Ta2NbAsN2 (Amm2)

This crystal was built from Ta2NbAsP2 (Amm2; itself made from TaP by substitution) by replacing P by N.

The geometry is from r2SCAN (our DFT code, 500 eV cutoff) under symmetry constraints. Values from the hybrid HSE06 (our DFT code), PBEsol (our DFT code) and the machine-learned potential PET-OMAD-S follow a separate relaxation.

Computing times, on virtual CPUs of a shared AMD EPYC server
Method | k-points | One run
r2SCAN (our DFT code) | 10×7×7 | 68 s on 1 CPU
PBEsol (our DFT code) | 10×7×7 | 32 s on 1 CPU
r2SCAN+D3(BJ) (our DFT code) | 10×7×7 | 84 s on 1 CPU
TM (VASP) | 10×7×7 | not given
HSE06 (our DFT code) | 8×6×6 | 70 s on 2 CPUs
HSE12s (our DFT code) | 8×6×6 | 83 s on 2 CPUs
PET-OMAD-S | n/a | under 1 s on 1 CPU
PBEsol+DMFT (w2dynamics) | 12×8×8 | not given
One run is the wall time to compute the 6-atom cell from scratch, at fixed geometry with those k-points, plus any analysis of its bands, orbitals and charges, which differs between methods. DMFT's k-points and times are for primitive cells, which can have fewer atoms, and one run covers its bands and all the iterations of its loop.

HSE06 tends to make a metal's bands too wide and its moments too large, so a GGA is often nearer to measurement. The density of states is a broadened average over interpolated bands, and can be 20% or more from the value at the Fermi level itself.

Orthorhombic, Amm2 (No. 38), with a = 3.000 Å, b = 9.462 Å, c = 5.451 Å
N 4e (1/2, 0.170, 0.497)
As 2b (1/2, 0, 0.003)
Nb 2a (0, 0, 0.626)
Ta 4d (0, 0.190, 0.188)

Formation energy (eV/atom): r2SCAN gives −0.888, HSE06 gives −0.875, PBEsol gives −0.894, PET-OMAD-S gives −0.905
Volume per atom (Å³): r2SCAN gives 12.89, HSE06 gives 12.74, PBEsol gives 12.68, PET-OMAD-S gives 12.78
Bulk modulus (GPa): HSE06 gives 281, PBEsol gives 273, PET-OMAD-S gives 258
Density of states at E_F (states/eV per atom): r2SCAN gives 0.07, HSE06 gives 0.04, PBEsol gives 0.09
Shear modulus (GPa): HSE06 gives 184, PBEsol gives 173, PET-OMAD-S gives 147
Debye temperature from elasticity (K): HSE06 gives 551, PBEsol gives 533, PET-OMAD-S gives 493
Highest phonon at Γ (cm⁻¹): r2SCAN gives 510, HSE06 gives 524, PBEsol gives 513, PET-OMAD-S gives 501

It has no band gap in r2SCAN, and the states at the Fermi level are mainly Ta d and Nb d. It has none in HSE06 or HSE12s either. Dynamical mean-field theory (PBEsol+DMFT in w2dynamics; U = 3.1 eV and J = 0.48 eV on Nb d; a static U of 2 eV on As p and 6 eV on N p) describes the paramagnet at 600 K. Such results depend on U and J, and some true Mott insulators stay metals. The paramagnet is a Fermi liquid. It has a mass enhancement of 1.0 and no large unscreened d moment.

At 0 K, r2SCAN finds no imaginary vibration at the zone centre.